Relaxed structures: TiTaCo6

Biaxial strain was applied to TiTaCo6 in the (100) plane. Positive strain is tensile. The atoms and the rest of the lattice relaxed, so that the only stress is the imposed one.

TiTaCo6 (P4/mmm), +1.5% biaxial strain in the (100) plane, spin-polarized, relaxed in PBE (GPAW):
{"group": "Pmmm", "cell": {"a": 3.567, "b": 3.686, "c": 7.359}, "sites": [["Co", "1f", 0.5, 0.5, 0], ["Co", "1h", 0.5, 0.5, 0.5], ["Co", "2r", 0, 0.5, 0.2538], ["Co", "2s", 0.5, 0, 0.254], ["Ta", "1a", 0, 0, 0], ["Ti", "1c", 0, 0, 0.5]]}

TiTaCo6 (P4/mmm), +3% biaxial strain in the (100) plane, spin-polarized, relaxed in PBE (GPAW):
{"group": "Pmmm", "cell": {"a": 3.501, "b": 3.741, "c": 7.468}, "sites": [["Co", "1f", 0.5, 0.5, 0], ["Co", "1h", 0.5, 0.5, 0.5], ["Co", "2r", 0, 0.5, 0.2534], ["Co", "2s", 0.5, 0, 0.2534], ["Ta", "1a", 0, 0, 0], ["Ti", "1c", 0, 0, 0.5]]}

TiTaCo6 (P4/mmm), +4.5% biaxial strain in the (100) plane, spin-polarized, relaxed in PBE (GPAW):
{"group": "Pmmm", "cell": {"a": 3.433, "b": 3.795, "c": 7.577}, "sites": [["Co", "1f", 0.5, 0.5, 0], ["Co", "1h", 0.5, 0.5, 0.5], ["Co", "2r", 0, 0.5, 0.2531], ["Co", "2s", 0.5, 0, 0.2527], ["Ta", "1a", 0, 0, 0], ["Ti", "1c", 0, 0, 0.5]]}

TiTaCo6 (P4/mmm), +4.5% biaxial strain in the (100) plane, other dimensions held, spin-polarized, relaxed in PBE (GPAW):
{"group": "Pmmm", "cell": {"a": 3.632, "b": 3.795, "c": 7.577}, "sites": [["Co", "1f", 0.5, 0.5, 0], ["Co", "1h", 0.5, 0.5, 0.5], ["Co", "2r", 0, 0.5, 0.2524], ["Co", "2s", 0.5, 0, 0.2521], ["Ta", "1a", 0, 0, 0], ["Ti", "1c", 0, 0, 0.5]]}
